Relaxed structures: Au2InBi2

Biaxial strain was applied to Au2InBi2 in the (100) plane. Positive strain is tensile. Indices refer to the conventional cell of the ordered crystal (P21/m). The atoms and the rest of the lattice relaxed, so that the only stress is the imposed one.

Au2InBi2 (P21/m), -1.6% biaxial strain in the (100) plane, relaxed in PBEsol (VASP):
{"group": "P2_1/m", "cell": {"a": 5.928, "b": 4.443, "c": 9.647, "beta": 91.77}, "sites": [["Au", "2e", 0.1745, 0.75, 0.4776], ["Au", "2e", 0.2308, 0.75, 0.149], ["Bi", "2e", 0.2607, 0.25, 0.9623], ["Bi", "2e", 0.3785, 0.25, 0.6328], ["In", "2e", 0.0967, 0.25, 0.2944]]}

Au2InBi2 (P21/m), -0.8% biaxial strain in the (100) plane, relaxed in PBEsol (VASP):
{"group": "P2_1/m", "cell": {"a": 5.858, "b": 4.479, "c": 9.725, "beta": 91.04}, "sites": [["Au", "2e", 0.1758, 0.75, 0.4785], ["Au", "2e", 0.2298, 0.75, 0.149], ["Bi", "2e", 0.2604, 0.25, 0.9643], ["Bi", "2e", 0.3718, 0.25, 0.6346], ["In", "2e", 0.1098, 0.25, 0.2972]]}

Au2InBi2 (P21/m), +0.8% biaxial strain in the (100) plane, relaxed in PBEsol (VASP):
{"group": "P2_1/m", "cell": {"a": 5.741, "b": 4.551, "c": 9.882, "beta": 90.06}, "sites": [["Au", "2e", 0.1784, 0.25, 0.5194], ["Au", "2e", 0.2276, 0.25, 0.8498], ["Bi", "2e", 0.2598, 0.75, 0.0317], ["Bi", "2e", 0.3606, 0.75, 0.3626], ["In", "2e", 0.1291, 0.75, 0.6989]]}

Au2InBi2 (P21/m), +1.6% biaxial strain in the (100) plane, relaxed in PBEsol (VASP) (doubtful):
{"group": "P2_1/m", "cell": {"a": 5.686, "b": 4.588, "c": 9.961, "beta": 90.57}, "sites": [["Au", "2e", 0.179, 0.25, 0.5185], ["Au", "2e", 0.2269, 0.25, 0.8492], ["Bi", "2e", 0.2596, 0.75, 0.03], ["Bi", "2e", 0.3553, 0.75, 0.3617], ["In", "2e", 0.1368, 0.75, 0.6979]]}

Au2InBi2 (P21/m), +1.6% biaxial strain in the (100) plane, other dimensions held, relaxed in PBEsol (VASP):
{"group": "P2_1/m", "cell": {"a": 5.797, "b": 4.588, "c": 9.961, "beta": 90.5}, "sites": [["Au", "2e", 0.1794, 0.75, 0.4823], ["Au", "2e", 0.224, 0.75, 0.151], ["Bi", "2e", 0.2592, 0.25, 0.9704], ["Bi", "2e", 0.3641, 0.25, 0.6369], ["In", "2e", 0.1279, 0.25, 0.3025]]}
